Relaxed structures: SrIr2Ge2

Films of SrIr2Ge2 with (100) faces were cut to different thicknesses. Each has the bulk's composition, and bare surfaces. The in-plane lattice was held at the bulk's, and all atoms relaxed.

SrIr2Ge2 (I4/mmm), relaxed in r2SCAN (our DFT code):
{"group": "I4/mmm", "cell": {"a": 4.199, "c": 10.808}, "sites": [["Ge", "4e", 0, 0, 0.3685], ["Ir", "4d", 0, 0.5, 0.25], ["Sr", "2a", 0, 0, 0]]}

SrIr2Ge2 (I4/mmm), relaxed in PBEsol (GPAW):
{"group": "I4/mmm", "cell": {"a": 4.178, "c": 10.688}, "sites": [["Ge", "4e", 0, 0, 0.3712], ["Ir", "4d", 0, 0.5, 0.25], ["Sr", "2a", 0, 0, 0]]}

SrIr2Ge2 (I4/mmm), relaxed in r2SCAN+SOC (our DFT code):
{"group": "I4/mmm", "cell": {"a": 4.198, "c": 10.796}, "sites": [["Ge", "4e", 0, 0, 0.369], ["Ir", "4d", 0, 0.5, 0.25], ["Sr", "2a", 0, 0, 0]]}

The (100) surface of SrIr2Ge2 (I4/mmm), 4.2 Å film, relaxed in r2SCAN (our DFT code):
10
Lattice="10.8098 0 0 0 4.1992 0 0 0 15.0879" pbc="T T F"
Ge 1.585 2.1 6.197
Ge 9.225 2.1 6.197
Sr 5.405 2.1 6.622
Ir 2.602 0 6.705
Ir 8.208 0 6.705
Ir 2.803 2.1 8.383
Ir 8.007 2.1 8.383
Sr 0 0 8.466
Ge 3.82 0 8.891
Ge 6.99 0 8.891

The (100) surface of SrIr2Ge2 (I4/mmm), 4.2 Å film, relaxed in PBEsol (GPAW):
10
Lattice="10.6881 0 0 0 4.1782 0 0 0 15.0879" pbc="T T F"
Ge 1.378 2.089 6.214
Ge 9.31 2.089 6.214
Sr 5.344 2.089 6.562
Ir 2.502 0 6.787
Ir 8.186 0 6.787
Ir 2.842 2.089 8.301
Ir 7.846 2.089 8.301
Sr 0 0 8.526
Ge 3.966 0 8.874
Ge 6.722 0 8.874

The (100) surface of SrIr2Ge2 (I4/mmm), 4.2 Å film, relaxed in r2SCAN+SOC (our DFT code):
10
Lattice="10.7966 0 0 0 4.1982 0 0 0 15.0879" pbc="T T F"
Ge 1.543 2.099 6.204
Ge 9.253 2.099 6.204
Sr 5.398 2.099 6.603
Ir 2.586 0 6.719
Ir 8.211 0 6.719
Ir 2.813 2.099 8.369
Ir 7.984 2.099 8.369
Sr 0 0 8.485
Ge 3.855 0 8.884
Ge 6.942 0 8.884

The (100) surface of SrIr2Ge2 (I4/mmm), 6.3 Å film, relaxed in r2SCAN (our DFT code):
15
Lattice="10.8098 0 0 0 4.1992 0 0 0 17.1758" pbc="T T F"
Ge 1.668 2.1 6.31
Sr 5.405 2.1 6.281
Ge 9.141 2.1 6.31
Ir 2.668 0 6.715
Ir 8.142 0 6.715
Sr 0 0 8.588
Ge 4.148 0 8.588
Ge 6.661 0 8.588
Ir 2.875 2.1 8.588
Ir 7.935 2.1 8.588
Ir 2.668 0 10.461
Ir 8.142 0 10.461
Ge 1.668 2.1 10.866
Sr 5.405 2.1 10.895
Ge 9.141 2.1 10.866

The (100) surface of SrIr2Ge2 (I4/mmm), 6.3 Å film, relaxed in PBEsol (GPAW):
15
Lattice="10.6881 0 0 0 4.1782 0 0 0 17.1758" pbc="T T F"
Ge 1.552 2.089 6.323
Sr 5.344 2.089 6.319
Ge 9.136 2.089 6.323
Ir 2.603 0 6.716
Ir 8.085 0 6.716
Sr 0 0 8.588
Ge 4.089 0 8.588
Ge 6.6 0 8.588
Ir 2.792 2.089 8.588
Ir 7.896 2.089 8.588
Ir 2.603 0 10.46
Ir 8.085 0 10.46
Ge 1.552 2.089 10.852
Sr 5.344 2.089 10.857
Ge 9.136 2.089 10.852

The (100) surface of SrIr2Ge2 (I4/mmm), 6.3 Å film, relaxed in r2SCAN+SOC (our DFT code):
15
Lattice="10.7966 0 0 0 4.1982 0 0 0 17.1758" pbc="T T F"
Ge 1.662 2.099 6.298
Sr 5.398 2.099 6.281
Ge 9.135 2.099 6.298
Ir 2.658 0 6.72
Ir 8.138 0 6.72
Sr 0 0 8.588
Ge 4.144 0 8.588
Ge 6.652 0 8.588
Ir 2.857 2.099 8.588
Ir 7.939 2.099 8.588
Ir 2.658 0 10.456
Ir 8.138 0 10.456
Ge 1.662 2.099 10.878
Sr 5.398 2.099 10.895
Ge 9.135 2.099 10.878

The (100) surface of SrIr2Ge2 (I4/mmm), 8.4 Å film, relaxed in r2SCAN (our DFT code):
20
Lattice="10.8098 0 0 0 4.1992 0 0 0 19.2637" pbc="T T F"
Ge 2.042 2.1 6.135
Ge 8.768 2.1 6.135
Sr 5.405 2.1 6.224
Ir 2.877 0 6.754
Ir 7.933 0 6.754
Sr 0 0 8.062
Ir 2.873 2.1 8.606
Ir 7.937 2.1 8.606
Ge 4.115 0 8.824
Ge 6.694 0 8.824
Ge 1.29 2.1 10.439
Ge 9.52 2.1 10.439
Ir 2.532 0 10.658
Ir 8.278 0 10.658
Sr 5.405 2.1 11.202
Ir 2.528 2.1 12.509
Ir 8.282 2.1 12.509
Sr 0 0 13.04
Ge 3.363 0 13.128
Ge 7.447 0 13.128

The (100) surface of SrIr2Ge2 (I4/mmm), 8.4 Å film, relaxed in PBEsol (GPAW):
20
Lattice="10.6881 0 0 0 4.1782 0 0 0 19.2637" pbc="T T F"
Ge 1.894 2.089 6.15
Ge 8.794 2.089 6.15
Sr 5.344 2.089 6.259
Ir 2.806 0 6.748
Ir 7.883 0 6.748
Sr 0 0 8.134
Ir 2.812 2.089 8.592
Ir 7.876 2.089 8.592
Ge 4.07 0 8.802
Ge 6.618 0 8.802
Ge 1.274 2.089 10.461
Ge 9.414 2.089 10.461
Ir 2.532 0 10.671
Ir 8.156 0 10.671
Sr 5.344 2.089 11.13
Ir 2.538 2.089 12.516
Ir 8.15 2.089 12.516
Sr 0 0 13.005
Ge 3.45 0 13.113
Ge 7.238 0 13.113

The (100) surface of SrIr2Ge2 (I4/mmm), 8.4 Å film, relaxed in r2SCAN+SOC (our DFT code):
20
Lattice="10.7966 0 0 0 4.1982 0 0 0 19.2637" pbc="T T F"
Ge 2.034 2.099 6.128
Ge 8.763 2.099 6.128
Sr 5.398 2.099 6.227
Ir 2.868 0 6.757
Ir 7.929 0 6.757
Sr 0 0 8.066
Ir 2.863 2.099 8.601
Ir 7.934 2.099 8.601
Ge 4.114 0 8.824
Ge 6.683 0 8.824
Ge 1.284 2.099 10.44
Ge 9.512 2.099 10.44
Ir 2.536 0 10.663
Ir 8.261 0 10.663
Sr 5.398 2.099 11.197
Ir 2.531 2.099 12.507
Ir 8.266 2.099 12.507
Sr 0 0 13.036
Ge 3.365 0 13.135
Ge 7.432 0 13.135
